Relaxed structures: YZnNiGe2

In YZnNiGe2, every Ge atom was replaced by Sn or Pb. Each began in the structure of YZnNiGe2, and the atoms and the lattice relaxed within its symmetry.

YZnNiSn2 (I-4m2), unstable to distortion according to a learned potential, relaxed in PBEsol:
{"group": "I-4m2", "cell": {"a": 4.205, "c": 11.322}, "sites": [["Ni", "2d", 0, 0.5, 0.75], ["Sn", "4e", 0, 0, 0.3782], ["Y", "2a", 0, 0, 0], ["Zn", "2c", 0, 0.5, 0.25]]}

YZnNiSn2 (I-4m2), unstable to distortion according to a learned potential, relaxed in HSE06:
{"group": "I-4m2", "cell": {"a": 4.245, "c": 11.396}, "sites": [["Ni", "2d", 0, 0.5, 0.75], ["Sn", "4e", 0, 0, 0.3788], ["Y", "2a", 0, 0, 0], ["Zn", "2c", 0, 0.5, 0.25]]}

YZnNiPb2 (I-4m2), unstable to distortion according to a learned potential, relaxed in PBEsol:
{"group": "I-4m2", "cell": {"a": 4.261, "c": 11.925}, "sites": [["Ni", "2d", 0, 0.5, 0.75], ["Pb", "4e", 0, 0, 0.3781], ["Y", "2a", 0, 0, 0], ["Zn", "2c", 0, 0.5, 0.25]]}

YZnNiPb2 (I-4m2), unstable to distortion according to a learned potential, relaxed in HSE06:
{"group": "I-4m2", "cell": {"a": 4.32, "c": 11.873}, "sites": [["Ni", "2d", 0, 0.5, 0.75], ["Pb", "4e", 0, 0, 0.3779], ["Y", "2a", 0, 0, 0], ["Zn", "2c", 0, 0.5, 0.25]]}

YZnNiSn2 (I-4m2), held on the lattice of YZnNiGe2, relaxed in r2SCAN:
{"group": "I-4m2", "cell": {"a": 4.016, "c": 10.392}, "sites": [["Ni", "2d", 0, 0.5, 0.75], ["Sn", "4e", 0, 0, 0.3776], ["Y", "2a", 0, 0, 0], ["Zn", "2c", 0, 0.5, 0.25]]}

YZnNiSn2 (I-4m2), held on the lattice of YZnNiGe2, relaxed in PBEsol:
{"group": "I-4m2", "cell": {"a": 3.98, "c": 10.356}, "sites": [["Ni", "2d", 0, 0.5, 0.75], ["Sn", "4e", 0, 0, 0.3783], ["Y", "2a", 0, 0, 0], ["Zn", "2c", 0, 0.5, 0.25]]}

YZnNiSn2 (I-4m2), held on the lattice of YZnNiGe2, relaxed in HSE06:
{"group": "I-4m2", "cell": {"a": 4.012, "c": 10.452}, "sites": [["Ni", "2d", 0, 0.5, 0.75], ["Sn", "4e", 0, 0, 0.3785], ["Y", "2a", 0, 0, 0], ["Zn", "2c", 0, 0.5, 0.25]]}
